Relaxed structures: InAl3Ga2N6

Biaxial strain was applied to InAl3Ga2N6 in the (001) plane. Positive strain is tensile. Indices refer to the conventional cell of the ordered crystal (Cm). On the hexagonal axes of the simpler crystal in which Ga and Al aren't told apart, (001) is of the type {0001}. The atoms and the rest of the lattice relaxed, so that the only stress is the imposed one.

InAl3Ga2N6 (Cm), -3% biaxial strain in the (001) plane, relaxed in r2SCAN:
{"group": "Cm", "cell": {"a": 5.383, "b": 9.312, "c": 5.246, "beta": 90.05}, "sites": [["Al", "2a", 0.3429, 0, 0.9973], ["Al", "4b", 0.4994, 0.1654, 0.5011], ["Ga", "4b", 0.3275, 0.3284, 0.9967], ["In", "2a", 0.0031, 0, 0.497], ["N", "2a", 0.0077, 0, 0.0868], ["N", "2a", 0.3692, 0, 0.6402], ["N", "4b", 0.3161, 0.3159, 0.6274], ["N", "4b", 0.4955, 0.1625, 0.1391]]}

InAl3Ga2N6 (Cm), -3% biaxial strain in the (001) plane, relaxed in PBEsol:
{"group": "Cm", "cell": {"a": 5.384, "b": 9.312, "c": 5.257, "beta": 90.04}, "sites": [["Al", "2a", 0.3426, 0, 0.9972], ["Al", "4b", 0.4995, 0.1654, 0.5006], ["Ga", "4b", 0.3275, 0.3285, 0.9965], ["In", "2a", 0.0031, 0, 0.496], ["N", "2a", 0.0071, 0, 0.088], ["N", "2a", 0.3681, 0, 0.6402], ["N", "4b", 0.3168, 0.3165, 0.6282], ["N", "4b", 0.4957, 0.1628, 0.139]]}

InAl3Ga2N6 (Cm), -1.5% biaxial strain in the (001) plane, relaxed in r2SCAN:
{"group": "Cm", "cell": {"a": 5.467, "b": 9.456, "c": 5.205, "beta": 90.05}, "sites": [["Al", "2a", 0.3427, 0, 0.9986], ["Al", "4b", 0.4994, 0.1655, 0.5023], ["Ga", "4b", 0.3277, 0.3285, 0.9988], ["In", "2a", 0.0027, 0, 0.5018], ["N", "2a", 0.0079, 0, 0.0858], ["N", "2a", 0.3694, 0, 0.6376], ["N", "4b", 0.3159, 0.3158, 0.6253], ["N", "4b", 0.4956, 0.1625, 0.1367]]}

InAl3Ga2N6 (Cm), -1.5% biaxial strain in the (001) plane, relaxed in PBEsol:
{"group": "Cm", "cell": {"a": 5.467, "b": 9.456, "c": 5.214, "beta": 90.05}, "sites": [["Al", "2a", 0.1576, 0.5, 0.0013], ["Al", "4b", 0.0005, 0.3345, 0.4981], ["Ga", "4b", 0.1722, 0.1714, 0.0013], ["In", "2a", 0.4972, 0.5, 0.4992], ["N", "2a", 0.1316, 0.5, 0.3624], ["N", "2a", 0.4927, 0.5, 0.9132], ["N", "4b", 0.0042, 0.3372, 0.8635], ["N", "4b", 0.1834, 0.1836, 0.3741]]}

InAl3Ga2N6 (Cm), +1.5% biaxial strain in the (001) plane, relaxed in r2SCAN:
{"group": "Cm", "cell": {"a": 5.633, "b": 9.744, "c": 5.12, "beta": 90.05}, "sites": [["Al", "2a", 0.1572, 0.5, 0.9986], ["Al", "4b", 0.0006, 0.3344, 0.4951], ["Ga", "4b", 0.1721, 0.1716, 0.9974], ["In", "2a", 0.4978, 0.5, 0.4891], ["N", "2a", 0.1303, 0.5, 0.3673], ["N", "2a", 0.4917, 0.5, 0.9167], ["N", "4b", 0.0043, 0.3376, 0.8677], ["N", "4b", 0.1845, 0.1845, 0.379]]}

InAl3Ga2N6 (Cm), +1.5% biaxial strain in the (001) plane, relaxed in PBEsol:
{"group": "Cm", "cell": {"a": 5.633, "b": 9.744, "c": 5.126, "beta": 90.05}, "sites": [["Al", "2a", 0.1577, 0.5, 0.9983], ["Al", "4b", 0.0005, 0.3343, 0.4951], ["Ga", "4b", 0.172, 0.1714, 0.9973], ["In", "2a", 0.4978, 0.5, 0.4902], ["N", "2a", 0.1314, 0.5, 0.3675], ["N", "2a", 0.4924, 0.5, 0.9158], ["N", "4b", 0.0041, 0.3372, 0.8681], ["N", "4b", 0.1837, 0.1838, 0.3785]]}

InAl3Ga2N6 (Cm), +3% biaxial strain in the (001) plane, relaxed in r2SCAN:
{"group": "Cm", "cell": {"a": 5.716, "b": 9.888, "c": 5.076, "beta": 90.05}, "sites": [["Al", "2a", 0.157, 0.5, 0.9972], ["Al", "4b", 0.0007, 0.3344, 0.4937], ["Ga", "4b", 0.1722, 0.1718, 0.9957], ["In", "2a", 0.498, 0.5, 0.4848], ["N", "2a", 0.1301, 0.5, 0.3696], ["N", "2a", 0.4915, 0.5, 0.9182], ["N", "4b", 0.0042, 0.3376, 0.8698], ["N", "4b", 0.1846, 0.1846, 0.381]]}

InAl3Ga2N6 (Cm), +3% biaxial strain in the (001) plane, relaxed in PBEsol:
{"group": "Cm", "cell": {"a": 5.717, "b": 9.888, "c": 5.079, "beta": 90.06}, "sites": [["Al", "2a", 0.3425, 0, 0.0033], ["Al", "4b", 0.4995, 0.1657, 0.5064], ["Ga", "4b", 0.3279, 0.3285, 0.0046], ["In", "2a", 0.002, 0, 0.5142], ["N", "2a", 0.0077, 0, 0.0826], ["N", "2a", 0.3687, 0, 0.63], ["N", "4b", 0.3161, 0.3161, 0.6193], ["N", "4b", 0.496, 0.1628, 0.1297]]}

InAl3Ga2N6 (Cm), +3% biaxial strain in the (001) plane, other dimensions held, relaxed in r2SCAN:
{"group": "Cm", "cell": {"a": 5.716, "b": 9.888, "c": 5.163, "beta": 90.05}, "sites": [["Al", "2a", 0.1571, 0.5, 0.9987], ["Al", "4b", 0.0007, 0.3344, 0.4947], ["Ga", "4b", 0.1721, 0.1716, 0.9975], ["In", "2a", 0.498, 0.5, 0.4883], ["N", "2a", 0.1305, 0.5, 0.3677], ["N", "2a", 0.4915, 0.5, 0.9164], ["N", "4b", 0.0042, 0.3376, 0.868], ["N", "4b", 0.1845, 0.1844, 0.3793]]}

InAl3Ga2N6 (Cm), +3% biaxial strain in the (001) plane, other dimensions held, relaxed in PBEsol:
{"group": "Cm", "cell": {"a": 5.717, "b": 9.888, "c": 5.17, "beta": 90.05}, "sites": [["Al", "2a", 0.3424, 0, 0.0017], ["Al", "4b", 0.4994, 0.1657, 0.5052], ["Ga", "4b", 0.3281, 0.3286, 0.0026], ["In", "2a", 0.002, 0, 0.5106], ["N", "2a", 0.0077, 0, 0.0846], ["N", "2a", 0.3685, 0, 0.632], ["N", "4b", 0.3162, 0.3162, 0.6212], ["N", "4b", 0.496, 0.1627, 0.1316]]}
